Crystal record: Cu2HgGeTe3S (Cm)

This crystal was derived from Cu2HgGeS4 (I-42m) by replacing 75% of the S by Te in an ordered pattern.

Method
The geometry is from r2SCAN (VASP, 500 eV cutoff) under symmetry constraints. Single-point runs followed with the hybrid HSE06 (VASP). Values from PBEsol (GPAW) follow a separate relaxation.

Computing times, on virtual CPUs of a shared Intel Xeon server
Method | k-points | One run
r2SCAN (VASP) | 6×6×6 | not given
PBEsol (GPAW) | 6×6×6 | 3.4 min on 4 CPUs
HSE06 (VASP) | 3×3×3 | not given
HSE12 (VASP) | 3×3×3 | not given
One run is the wall time to compute the 8-atom cell from scratch, at fixed geometry with those k-points, plus any analysis of its bands, orbitals and charges, which differs between methods.

Spin-orbit coupling is left out of the properties listed below, though the crystal holds Hg and Te. The formation energy's elemental references include the S8 molecule. Optical values are for the mean permittivity over polarisations, from direct transitions, broadened by 0.1 eV or more, and lack excitons, local fields and phonons. They have a k-mesh of their own (10×10×10), which can leave them a few per cent off. In tests on known crystals, the index and extinction at 193 nm were typically 0.1 off, and at times 0.6.

Structure
The crystal is monoclinic (Cm). Its primitive cell in extended XYZ format, in Å:
8
Lattice="-3.0383 3.0383 5.8296 2.9752 -2.9752 5.7636 3.0505 2.9874 -5.7966" pbc="T T T"
Te 1.341 -1.341 4.09
Te 1.619 1.597 1.586
Te 1.39 1.431 7.383
S -1.427 1.427 4.271
Cu 3.206 0.133 2.993
Cu -0.121 2.819 3.026
Ge -0.149 0.149 5.687
Hg -0.043 0.043 11.54

Stability
Its r2SCAN energy of mixing from Cu2HgGeS4 and Cu2HgGeTe4 in the I-42m structure is +21 meV/atom.

Properties
Band gap (eV): r2SCAN gives 0.00, HSE06 gives 0.39, PBEsol gives 0.00
Formation energy (eV/atom): r2SCAN gives −0.189, PBEsol gives −0.145
Volume per atom (Å³): r2SCAN gives 26.31, PBEsol gives 25.69
Reflectance at 589 nm (%): r2SCAN gives 32.1, PBEsol gives 33.8
Refractive index at 589 nm: r2SCAN gives 3.07, PBEsol gives 3.25
Extinction coefficient at 193 nm: r2SCAN gives 2.00, PBEsol gives 2.09

It has no band gap in r2SCAN. The hybrid HSE12 in the program VASP disagrees on the band gap, giving 0.64 eV.